Relaxed structures: Sn3GeSi2N8

In Sn3GeSi2N8, every Sn atom was replaced by Zr or Hf. Each began in the structure of Sn3GeSi2N8, and the atoms and the lattice relaxed within its symmetry.

Zr3GeSi2N8 (Pm), relaxed in PBEsol (VASP):
{"group": "Pm", "cell": {"a": 7.867, "b": 3.221, "c": 8.044, "beta": 112.72}, "sites": [["Ge", "1a", 0.2201, 0, 0.8629], ["N", "1a", 0.3079, 0, 0.679], ["N", "1a", 0.3284, 0, 0.3164], ["N", "1a", 0.7444, 0, 0.9988], ["N", "1a", 0.9722, 0, 0.7137], ["N", "1b", 0.0586, 0.5, 0.3903], ["N", "1b", 0.2818, 0.5, 0.0025], ["N", "1b", 0.6205, 0.5, 0.6084], ["N", "1b", 0.6361, 0.5, 0.2888], ["Si", "1a", 0.1887, 0, 0.4463], ["Si", "1b", 0.4017, 0.5, 0.2436], ["Zr", "1a", 0.5842, 0, 0.7319], ["Zr", "1b", 0.8027, 0.5, 0.1551], ["Zr", "1b", 0.8527, 0.5, 0.5623]]}

Hf3GeSi2N8 (Pm), relaxed in PBEsol (VASP):
{"group": "Pm", "cell": {"a": 7.807, "b": 3.21, "c": 8.033, "beta": 113.07}, "sites": [["Ge", "1a", 0.2196, 0, 0.8607], ["Hf", "1a", 0.5882, 0, 0.7357], ["Hf", "1b", 0.8026, 0.5, 0.1568], ["Hf", "1b", 0.8494, 0.5, 0.5601], ["N", "1a", 0.312, 0, 0.6799], ["N", "1a", 0.3262, 0, 0.3143], ["N", "1a", 0.7473, 0, 0.0021], ["N", "1a", 0.9705, 0, 0.7084], ["N", "1b", 0.056, 0.5, 0.3905], ["N", "1b", 0.2806, 0.5, 0.0005], ["N", "1b", 0.6215, 0.5, 0.6125], ["N", "1b", 0.6369, 0.5, 0.2896], ["Si", "1a", 0.1891, 0, 0.4467], ["Si", "1b", 0.4003, 0.5, 0.2422]]}
